Tetragonal CuAgCdGeTe4 from first principles

CuAgCdGeTe4 was modelled from Cu2CdGeTe4 (I-42m) by replacing 50% of the Cu by Ag in an ordered pattern.

How was it computed?
r2SCAN: meta-GGA DFT (our DFT code), gave the structure
HSE06: hybrid DFT (our DFT code), relaxed for itself
PBEsol: plane-wave DFT (our DFT code), relaxed for itself

Computing times, on virtual CPUs of a shared AMD EPYC server
Method | k-points | One run
r2SCAN (our DFT code) | 6×6×6 | 1.8 min on 1 CPU
PBEsol (our DFT code) | 6×6×6 | 78 s on 1 CPU
r2SCAN-L (VASP) | 6×6×6 | not given
r2SCAN+D3(BJ)-ATM+SOC (our DFT code) | 6×6×6 | 3.3 min on 2 CPUs
HISS (our DFT code) | 3×3×3 | 59 s on 2 CPUs
HSE06 (our DFT code) | 3×3×3 | 66 s on 2 CPUs
One run is the wall time to compute the 8-atom cell from scratch, at fixed geometry with those k-points, plus any analysis of its bands, orbitals and charges, which differs between methods. Semilocal runs correct the energies, forces and stresses of HISS (our DFT code) and HSE06 (our DFT code) for a coarse k-mesh, and a single run's time leaves them out.

Spin-orbit coupling is left out of the properties listed below, though the crystal holds Te. The HSE06 k-mesh is coarse, which can put its gap about 0.1 eV off.

Where are the atoms?
The crystal is tetragonal (I-4). Its primitive cell in extended XYZ format, in Å:
8
Lattice="-3.1552 3.1552 6.102 3.1552 -3.1552 6.102 3.1552 3.1552 -6.102" pbc="T T T"
Ag 3.155 0 3.051
Cu 0 3.155 3.051
Ge 0 0 6.102
Cd 0 0 0
Te 4.548 1.592 -1.603
Te 1.592 1.762 1.603
Te -1.393 1.563 4.499
Te 1.563 1.393 7.705

Cd has 4 Te at 2.87 Å; Cu has 4 Te at 2.56 Å; Ag has 4 Te at 2.77 Å.

What is known of its stability?
At 0 K, r2SCAN finds no imaginary vibration at the zone centre.

What does the calculation predict?
Property | r2SCAN | HSE06 | PBEsol
Band gap (eV) | 0.08 | 0.62 | 0.00
Formation energy (eV/atom) | −0.219 | −0.285 | −0.121
Volume per atom (Å³) | 30.37 | 30.57 | 29.51
Bulk modulus (GPa) | n/a | n/a | 50
Harmonic-mean electron mass (m_e) | n/a | 0.070 | n/a
Harmonic-mean hole mass (m_e) | n/a | 0.17 | n/a

The r2SCAN gap is so narrow that the bands may be crossed or inverted. The hybrid HISS in our DFT code disagrees on the band gap, giving 0.99 eV.